Relaxed structures: CdSe

Biaxial strain was applied to CdSe in the (10-10) plane. Positive strain is tensile. The atoms and the rest of the lattice relaxed, so that the only stress is the imposed one.

CdSe (P63mc), relaxed in PBEsol+D3 (GPAW):
{"group": "P6_3mc", "cell": {"a": 4.255, "c": 6.913}, "sites": [["Cd", "2b", "1/3", "2/3", 0.9999], ["Se", "2b", "1/3", "2/3", 0.3769]]}

CdSe (P63mc), relaxed in HSEsol (our DFT code):
{"group": "P6_3mc", "cell": {"a": 4.292, "c": 7.001}, "sites": [["Cd", "2b", "1/3", "2/3", 0.0005], ["Se", "2b", "1/3", "2/3", 0.3763]]}

CdSe (P63mc), -2% biaxial strain in the (10-10) plane, relaxed in HSE06 (our DFT code):
{"group": "Cmc2_1", "cell": {"a": 4.261, "b": 7.692, "c": 6.946}, "sites": [["Cd", "4a", 0, 0.3324, 0.0019], ["Se", "4a", 0, 0.34, 0.6213]]}

CdSe (P63mc), -2% biaxial strain in the (10-10) plane, relaxed in PBEsol (our DFT code):
{"group": "Cmc2_1", "cell": {"a": 4.216, "b": 7.621, "c": 6.881}, "sites": [["Cd", "4a", 0, 0.3316, 0.0019], ["Se", "4a", 0, 0.3411, 0.6213]]}

CdSe (P63mc), -2% biaxial strain in the (10-10) plane, relaxed in r2SCAN (our DFT code):
{"group": "Cmc2_1", "cell": {"a": 4.253, "b": 7.688, "c": 6.937}, "sites": [["Cd", "4a", 0, 0.332, 0.0019], ["Se", "4a", 0, 0.3407, 0.6213]]}

CdSe (P63mc), -2% biaxial strain in the (10-10) plane, relaxed in mBEEF (VASP):
{"group": "Cmc2_1", "cell": {"a": 4.277, "b": 7.709, "c": 6.97}, "sites": [["Cd", "4a", 0, 0.3333, 0.0017], ["Se", "4a", 0, 0.3388, 0.6215]]}

CdSe (P63mc), -2% biaxial strain in the (10-10) plane, relaxed in TPSS (VASP):
{"group": "Cmc2_1", "cell": {"a": 4.302, "b": 7.768, "c": 6.99}, "sites": [["Cd", "4a", 0, 0.3322, 0.0024], ["Se", "4a", 0, 0.3402, 0.6208]]}

CdSe (P63mc), -2% biaxial strain in the (10-10) plane, relaxed in HSEsol (our DFT code):
{"group": "Cmc2_1", "cell": {"a": 4.208, "b": 7.602, "c": 6.859}, "sites": [["Cd", "4a", 0, 0.3322, 0.002], ["Se", "4a", 0, 0.3404, 0.6212]]}

CdSe (P63mc), -2% biaxial strain in the (10-10) plane, relaxed in LDA (CP2K):
{"group": "Cmc2_1", "cell": {"a": 4.182, "b": 7.56, "c": 6.85}, "sites": [["Cd", "4a", 0, 0.3316, 0.0013], ["Se", "4a", 0, 0.3411, 0.6219]]}

CdSe (P63mc), -1% biaxial strain in the (10-10) plane, relaxed in HSE06 (our DFT code):
{"group": "Cmc2_1", "cell": {"a": 4.304, "b": 7.61, "c": 7.017}, "sites": [["Cd", "4a", 0, 0.333, 0.0007], ["Se", "4a", 0, 0.3365, 0.6225]]}

CdSe (P63mc), -1% biaxial strain in the (10-10) plane, relaxed in mBEEF (VASP):
{"group": "Cmc2_1", "cell": {"a": 4.321, "b": 7.632, "c": 7.041}, "sites": [["Cd", "4a", 0, 0.3339, 0.0006], ["Se", "4a", 0, 0.3356, 0.6226]]}

CdSe (P63mc), -1% biaxial strain in the (10-10) plane, relaxed in TPSS (VASP):
{"group": "Cmc2_1", "cell": {"a": 4.345, "b": 7.685, "c": 7.061}, "sites": [["Cd", "4a", 0, 0.3328, 0.0012], ["Se", "4a", 0, 0.3367, 0.622]]}

CdSe (P63mc), -1% biaxial strain in the (10-10) plane, relaxed in HSEsol (our DFT code):
{"group": "Cmc2_1", "cell": {"a": 4.251, "b": 7.518, "c": 6.929}, "sites": [["Cd", "4a", 0, 0.3328, 0.0008], ["Se", "4a", 0, 0.3369, 0.6224]]}

CdSe (P63mc), -1% biaxial strain in the (10-10) plane, relaxed in LDA (CP2K):
{"group": "Cmc2_1", "cell": {"a": 4.224, "b": 7.475, "c": 6.92}, "sites": [["Cd", "4a", 0, 0.3325, 0.0001], ["Se", "4a", 0, 0.3372, 0.6231]]}

CdSe (P63mc), +1% biaxial strain in the (10-10) plane, relaxed in HSE06 (our DFT code):
{"group": "Cmc2_1", "cell": {"a": 4.391, "b": 7.452, "c": 7.159}, "sites": [["Cd", "4a", 0, 0.3336, 0.5014], ["Se", "4a", 0, 0.3302, 0.8754]]}

CdSe (P63mc), +1% biaxial strain in the (10-10) plane, relaxed in mBEEF (VASP):
{"group": "Cmc2_1", "cell": {"a": 4.408, "b": 7.483, "c": 7.183}, "sites": [["Cd", "4a", 0, 0.3322, 0.5011], ["Se", "4a", 0, 0.3314, 0.8757]]}

CdSe (P63mc), +1% biaxial strain in the (10-10) plane, relaxed in TPSS (VASP):
{"group": "Cmc2_1", "cell": {"a": 4.433, "b": 7.522, "c": 7.204}, "sites": [["Cd", "4a", 0, 0.3338, 0.501], ["Se", "4a", 0, 0.33, 0.8758]]}

CdSe (P63mc), +1% biaxial strain in the (10-10) plane, relaxed in HSEsol (our DFT code):
{"group": "Cmc2_1", "cell": {"a": 4.336, "b": 7.353, "c": 7.069}, "sites": [["Cd", "4a", 0, 0.3337, 0.5015], ["Se", "4a", 0, 0.3298, 0.8753]]}

CdSe (P63mc), +1% biaxial strain in the (10-10) plane, relaxed in LDA (CP2K):
{"group": "Cmc2_1", "cell": {"a": 4.31, "b": 7.309, "c": 7.059}, "sites": [["Cd", "4a", 0, 0.334, 0.5021], ["Se", "4a", 0, 0.3296, 0.8747]]}

CdSe (P63mc), +2% biaxial strain in the (10-10) plane, relaxed in HSE06 (our DFT code):
{"group": "Cmc2_1", "cell": {"a": 4.434, "b": 7.375, "c": 7.23}, "sites": [["Cd", "4a", 0, 0.3339, 0.5023], ["Se", "4a", 0, 0.3271, 0.8745]]}

CdSe (P63mc), +2% biaxial strain in the (10-10) plane, relaxed in PBEsol+D3 (GPAW):
{"group": "Cmc2_1", "cell": {"a": 4.34, "b": 7.188, "c": 7.052}, "sites": [["Cd", "4a", 0, 0.3352, 0.5025], ["Se", "4a", 0, 0.3244, 0.8743]]}

CdSe (P63mc), +2% biaxial strain in the (10-10) plane, relaxed in mBEEF (VASP):
{"group": "Cmc2_1", "cell": {"a": 4.452, "b": 7.408, "c": 7.254}, "sites": [["Cd", "4a", 0, 0.3315, 0.5021], ["Se", "4a", 0, 0.3292, 0.8747]]}

CdSe (P63mc), +2% biaxial strain in the (10-10) plane, relaxed in TPSS (VASP):
{"group": "Cmc2_1", "cell": {"a": 4.477, "b": 7.442, "c": 7.275}, "sites": [["Cd", "4a", 0, 0.3342, 0.502], ["Se", "4a", 0, 0.3266, 0.8748]]}

CdSe (P63mc), +2% biaxial strain in the (10-10) plane, relaxed in HSEsol (our DFT code):
{"group": "Cmc2_1", "cell": {"a": 4.379, "b": 7.273, "c": 7.139}, "sites": [["Cd", "4a", 0, 0.334, 0.5025], ["Se", "4a", 0, 0.3266, 0.8743]]}

CdSe (P63mc), +2% biaxial strain in the (10-10) plane, relaxed in LDA (CP2K):
{"group": "Cmc2_1", "cell": {"a": 4.353, "b": 7.228, "c": 7.129}, "sites": [["Cd", "4a", 0, 0.3344, 0.9969], ["Se", "4a", 0, 0.3261, 0.6263]]}

CdSe (P63mc), +2% biaxial strain in the (10-10) plane, other dimensions held, relaxed in HSE06 (our DFT code):
{"group": "Cmc2_1", "cell": {"a": 4.434, "b": 7.53, "c": 7.23}, "sites": [["Cd", "4a", 0, 0.3336, 0.5012], ["Se", "4a", 0, 0.3305, 0.8756]]}

CdSe (P63mc), +2% biaxial strain in the (10-10) plane, other dimensions held, relaxed in mBEEF (VASP):
{"group": "Cmc2_1", "cell": {"a": 4.452, "b": 7.56, "c": 7.254}, "sites": [["Cd", "4a", 0, 0.3332, 0.5008], ["Se", "4a", 0, 0.3309, 0.876]]}

CdSe (P63mc), +2% biaxial strain in the (10-10) plane, other dimensions held, relaxed in TPSS (VASP):
{"group": "Cmc2_1", "cell": {"a": 4.477, "b": 7.603, "c": 7.275}, "sites": [["Cd", "4a", 0, 0.3337, 0.5009], ["Se", "4a", 0, 0.3303, 0.8759]]}

CdSe (P63mc), +2% biaxial strain in the (10-10) plane, other dimensions held, relaxed in HSEsol (our DFT code):
{"group": "Cmc2_1", "cell": {"a": 4.379, "b": 7.436, "c": 7.139}, "sites": [["Cd", "4a", 0, 0.3336, 0.5013], ["Se", "4a", 0, 0.3304, 0.8755]]}

CdSe (P63mc), +2% biaxial strain in the (10-10) plane, other dimensions held, relaxed in LDA (CP2K):
{"group": "Cmc2_1", "cell": {"a": 4.353, "b": 7.391, "c": 7.129}, "sites": [["Cd", "4a", 0, 0.3337, 0.9981], ["Se", "4a", 0, 0.3302, 0.6251]]}
